Relaxed structures: HfNbTi2O8

Biaxial strain was applied to HfNbTi2O8 in the (001) plane. Positive strain is tensile. Indices refer to the conventional cell of the ordered crystal (Cm). The atoms and the rest of the lattice relaxed, so that the only stress is the imposed one.

HfNbTi2O8 (Cm), relaxed in PBEsol (VASP):
{"group": "Cm", "cell": {"a": 12.614, "b": 3.868, "c": 6.669, "beta": 107.16}, "sites": [["Hf", "2a", 0.3023, 0.5, 0.7045], ["Nb", "2a", 0.0996, 0, 0.7069], ["O", "2a", 0.057, 0, 0.3649], ["O", "2a", 0.1327, 0.5, 0.698], ["O", "2a", 0.1423, 0, 0.0042], ["O", "2a", 0.2393, 0.5, 0.3467], ["O", "2a", 0.2567, 0, 0.648], ["O", "2a", 0.3632, 0, 0.3126], ["O", "2a", 0.3652, 0.5, 0.0053], ["O", "2a", 0.4446, 0.5, 0.634], ["Ti", "2a", 0.1991, 0, 0.2884], ["Ti", "2a", 0.3978, 0.5, 0.2864]]}

HfNbTi2O8 (Cm), relaxed in r2SCAN (VASP):
{"group": "Cm", "cell": {"a": 12.638, "b": 3.874, "c": 6.7, "beta": 107.12}, "sites": [["Hf", "2a", 0.3026, 0.5, 0.7051], ["Nb", "2a", 0.099, 0, 0.709], ["O", "2a", 0.0568, 0, 0.3651], ["O", "2a", 0.1338, 0.5, 0.7015], ["O", "2a", 0.141, 0, 0.005], ["O", "2a", 0.2398, 0.5, 0.3471], ["O", "2a", 0.2569, 0, 0.6485], ["O", "2a", 0.3633, 0, 0.31], ["O", "2a", 0.366, 0.5, 0.0041], ["O", "2a", 0.4442, 0.5, 0.6322], ["Ti", "2a", 0.1984, 0, 0.2882], ["Ti", "2a", 0.3981, 0.5, 0.2845]]}

HfNbTi2O8 (Cm), relaxed in PBE (CP2K):
{"group": "Cm", "cell": {"a": 12.765, "b": 3.885, "c": 6.761, "beta": 107.26}, "sites": [["Hf", "2a", 0.3037, 0.5, 0.706], ["Nb", "2a", 0.0988, 0, 0.7088], ["O", "2a", 0.0559, 0, 0.3653], ["O", "2a", 0.1356, 0.5, 0.7023], ["O", "2a", 0.1404, 0, 0.0056], ["O", "2a", 0.2395, 0.5, 0.3485], ["O", "2a", 0.2578, 0, 0.6499], ["O", "2a", 0.3618, 0, 0.3077], ["O", "2a", 0.3666, 0.5, 0.0027], ["O", "2a", 0.4441, 0.5, 0.6341], ["Ti", "2a", 0.1977, 0, 0.287], ["Ti", "2a", 0.3982, 0.5, 0.2822]]}

HfNbTi2O8 (Cm), -0.75% biaxial strain in the (001) plane, relaxed in PBEsol (VASP):
{"group": "Cm", "cell": {"a": 12.519, "b": 3.839, "c": 6.701, "beta": 107.02}, "sites": [["Hf", "2a", 0.3035, 0.5, 0.7073], ["Nb", "2a", 0.0999, 0, 0.7087], ["O", "2a", 0.0574, 0, 0.3661], ["O", "2a", 0.1327, 0.5, 0.6985], ["O", "2a", 0.1414, 0, 0.0045], ["O", "2a", 0.2388, 0.5, 0.3468], ["O", "2a", 0.2569, 0, 0.6471], ["O", "2a", 0.3635, 0, 0.3116], ["O", "2a", 0.3664, 0.5, 0.0056], ["O", "2a", 0.4441, 0.5, 0.6308], ["Ti", "2a", 0.1978, 0, 0.2873], ["Ti", "2a", 0.3976, 0.5, 0.2857]]}

HfNbTi2O8 (Cm), -0.75% biaxial strain in the (001) plane, relaxed in PBE (CP2K):
{"group": "Cm", "cell": {"a": 12.67, "b": 3.855, "c": 6.795, "beta": 107.13}, "sites": [["Hf", "2a", 0.3049, 0.5, 0.7087], ["Nb", "2a", 0.0991, 0, 0.7107], ["O", "2a", 0.0564, 0, 0.3663], ["O", "2a", 0.1358, 0.5, 0.7034], ["O", "2a", 0.1392, 0, 0.0057], ["O", "2a", 0.2389, 0.5, 0.348], ["O", "2a", 0.2582, 0, 0.6496], ["O", "2a", 0.3621, 0, 0.3066], ["O", "2a", 0.3679, 0.5, 0.0029], ["O", "2a", 0.4436, 0.5, 0.631], ["Ti", "2a", 0.1961, 0, 0.2858], ["Ti", "2a", 0.398, 0.5, 0.2813]]}

HfNbTi2O8 (Cm), +0.75% biaxial strain in the (001) plane, relaxed in PBEsol (VASP):
{"group": "Cm", "cell": {"a": 12.709, "b": 3.897, "c": 6.639, "beta": 107.3}, "sites": [["Hf", "2a", 0.1988, 0, 0.2978], ["Nb", "2a", 0.4008, 0.5, 0.295], ["O", "2a", 0.0549, 0, 0.363], ["O", "2a", 0.1358, 0, 0.9947], ["O", "2a", 0.1373, 0.5, 0.6865], ["O", "2a", 0.2435, 0.5, 0.3512], ["O", "2a", 0.2601, 0, 0.6538], ["O", "2a", 0.3567, 0.5, 0.9961], ["O", "2a", 0.3674, 0, 0.3026], ["O", "2a", 0.4435, 0.5, 0.636], ["Ti", "2a", 0.1019, 0, 0.7127], ["Ti", "2a", 0.2994, 0.5, 0.7106]]}

HfNbTi2O8 (Cm), +0.75% biaxial strain in the (001) plane, relaxed in PBE (CP2K):
{"group": "Cm", "cell": {"a": 12.861, "b": 3.914, "c": 6.732, "beta": 107.4}, "sites": [["Hf", "2a", 0.3025, 0.5, 0.7037], ["Nb", "2a", 0.0984, 0, 0.707], ["O", "2a", 0.0553, 0, 0.3646], ["O", "2a", 0.1354, 0.5, 0.7012], ["O", "2a", 0.1415, 0, 0.0054], ["O", "2a", 0.2401, 0.5, 0.3487], ["O", "2a", 0.2575, 0, 0.65], ["O", "2a", 0.3613, 0, 0.3087], ["O", "2a", 0.3655, 0.5, 0.0027], ["O", "2a", 0.4445, 0.5, 0.6371], ["Ti", "2a", 0.1995, 0, 0.288], ["Ti", "2a", 0.3986, 0.5, 0.2831]]}

HfNbTi2O8 (Cm), +1.5% biaxial strain in the (001) plane, relaxed in PBEsol (VASP):
{"group": "Cm", "cell": {"a": 12.803, "b": 3.926, "c": 6.612, "beta": 107.44}, "sites": [["Hf", "2a", 0.2, 0, 0.2998], ["Nb", "2a", 0.4013, 0.5, 0.2967], ["O", "2a", 0.0547, 0, 0.3603], ["O", "2a", 0.1367, 0, 0.9947], ["O", "2a", 0.1377, 0.5, 0.6858], ["O", "2a", 0.2439, 0.5, 0.3505], ["O", "2a", 0.2595, 0, 0.6543], ["O", "2a", 0.3558, 0.5, 0.9964], ["O", "2a", 0.3674, 0, 0.3034], ["O", "2a", 0.4441, 0.5, 0.6366], ["Ti", "2a", 0.1016, 0, 0.7118], ["Ti", "2a", 0.2975, 0.5, 0.7097]]}

HfNbTi2O8 (Cm), +1.5% biaxial strain in the (001) plane, relaxed in r2SCAN (VASP):
{"group": "Cm", "cell": {"a": 12.831, "b": 3.931, "c": 6.643, "beta": 107.39}, "sites": [["Hf", "2a", 0.1996, 0, 0.2991], ["Nb", "2a", 0.4017, 0.5, 0.2945], ["O", "2a", 0.055, 0, 0.3621], ["O", "2a", 0.1362, 0, 0.9958], ["O", "2a", 0.1376, 0.5, 0.688], ["O", "2a", 0.2437, 0.5, 0.3506], ["O", "2a", 0.2589, 0, 0.6534], ["O", "2a", 0.3571, 0.5, 0.9958], ["O", "2a", 0.3662, 0, 0.301], ["O", "2a", 0.4443, 0.5, 0.6363], ["Ti", "2a", 0.1014, 0, 0.7136], ["Ti", "2a", 0.2984, 0.5, 0.7099]]}

HfNbTi2O8 (Cm), +1.5% biaxial strain in the (001) plane, relaxed in PBE (CP2K):
{"group": "Cm", "cell": {"a": 12.957, "b": 3.943, "c": 6.704, "beta": 107.54}, "sites": [["Hf", "2a", 0.1988, 0, 0.2981], ["Nb", "2a", 0.4023, 0.5, 0.2949], ["O", "2a", 0.0553, 0, 0.3601], ["O", "2a", 0.1357, 0, 0.9972], ["O", "2a", 0.139, 0.5, 0.6903], ["O", "2a", 0.243, 0.5, 0.35], ["O", "2a", 0.2592, 0, 0.6515], ["O", "2a", 0.3572, 0.5, 0.9948], ["O", "2a", 0.3649, 0, 0.3003], ["O", "2a", 0.4457, 0.5, 0.6358], ["Ti", "2a", 0.1009, 0, 0.7158], ["Ti", "2a", 0.2981, 0.5, 0.7111]]}

HfNbTi2O8 (Cm), +1.5% biaxial strain in the (001) plane, other dimensions held, relaxed in PBEsol (VASP):
{"group": "Cm", "cell": {"a": 12.803, "b": 3.926, "c": 6.678, "beta": 107.4}, "sites": [["Hf", "2a", 0.1992, 0, 0.2987], ["Nb", "2a", 0.4009, 0.5, 0.2954], ["O", "2a", 0.0544, 0, 0.361], ["O", "2a", 0.137, 0, 0.9951], ["O", "2a", 0.1383, 0.5, 0.6876], ["O", "2a", 0.2437, 0.5, 0.351], ["O", "2a", 0.2593, 0, 0.6526], ["O", "2a", 0.356, 0.5, 0.9964], ["O", "2a", 0.3668, 0, 0.3022], ["O", "2a", 0.4442, 0.5, 0.6349], ["Ti", "2a", 0.102, 0, 0.7138], ["Ti", "2a", 0.2984, 0.5, 0.7114]]}

HfNbTi2O8 (Cm), +1.5% biaxial strain in the (001) plane, other dimensions held, relaxed in PBE (CP2K):
{"group": "Cm", "cell": {"a": 12.957, "b": 3.943, "c": 6.77, "beta": 107.5}, "sites": [["Hf", "2a", 0.1981, 0, 0.2971], ["Nb", "2a", 0.4019, 0.5, 0.2934], ["O", "2a", 0.055, 0, 0.3599], ["O", "2a", 0.1359, 0, 0.9977], ["O", "2a", 0.1395, 0.5, 0.6923], ["O", "2a", 0.2429, 0.5, 0.3501], ["O", "2a", 0.259, 0, 0.6503], ["O", "2a", 0.3573, 0.5, 0.9948], ["O", "2a", 0.3644, 0, 0.2989], ["O", "2a", 0.4459, 0.5, 0.6345], ["Ti", "2a", 0.1012, 0, 0.718], ["Ti", "2a", 0.2989, 0.5, 0.7129]]}
